Relaxed structures: Zr3TiO8

In Zr3TiO8, every Ti atom was replaced by Si or Hf. Each began in the structure of Zr3TiO8, and the atoms and the lattice relaxed within its symmetry.

Zr3TiO8 (Amm2), unstable to distortion according to a learned potential, relaxed in PBEsol (VASP):
{"group": "Amm2", "cell": {"a": 3.541, "b": 7.062, "c": 10.35}, "sites": [["O", "2b", 0.5, 0, 0.1527], ["O", "2b", 0.5, 0, 0.3993], ["O", "2b", 0.5, 0, 0.6498], ["O", "2b", 0.5, 0, 0.9151], ["O", "4d", 0, 0.2388, 0.0928], ["O", "4d", 0, 0.2441, 0.8485], ["Ti", "2a", 0, 0, 0.0009], ["Zr", "2a", 0, 0, 0.4995], ["Zr", "4e", 0.5, 0.247, 0.2501]]}

Zr3SiO8 (Amm2), unstable to distortion according to a learned potential, relaxed in PBEsol (VASP):
{"group": "Amm2", "cell": {"a": 3.625, "b": 6.643, "c": 10.656}, "sites": [["O", "2b", 0.5, 0, 0.1744], ["O", "2b", 0.5, 0, 0.4093], ["O", "2b", 0.5, 0, 0.6477], ["O", "2b", 0.5, 0, 0.9284], ["O", "4d", 0, 0.2087, 0.8456], ["O", "4d", 0, 0.2122, 0.0763], ["Si", "2a", 0, 0, 0.9748], ["Zr", "2a", 0, 0, 0.5044], ["Zr", "4e", 0.5, 0.2499, 0.7587]]}

Zr3SiO8 (Amm2), held on the lattice of Zr3TiO8, relaxed in PBEsol (VASP):
{"group": "Amm2", "cell": {"a": 3.542, "b": 7.062, "c": 10.35}, "sites": [["O", "2b", 0.5, 0, 0.1739], ["O", "2b", 0.5, 0, 0.4075], ["O", "2b", 0.5, 0, 0.6498], ["O", "2b", 0.5, 0, 0.9316], ["O", "4d", 0, 0.2037, 0.8449], ["O", "4d", 0, 0.217, 0.0812], ["Si", "2a", 0, 0, 0.975], ["Zr", "2a", 0, 0, 0.5092], ["Zr", "4e", 0.5, 0.2457, 0.2505]]}
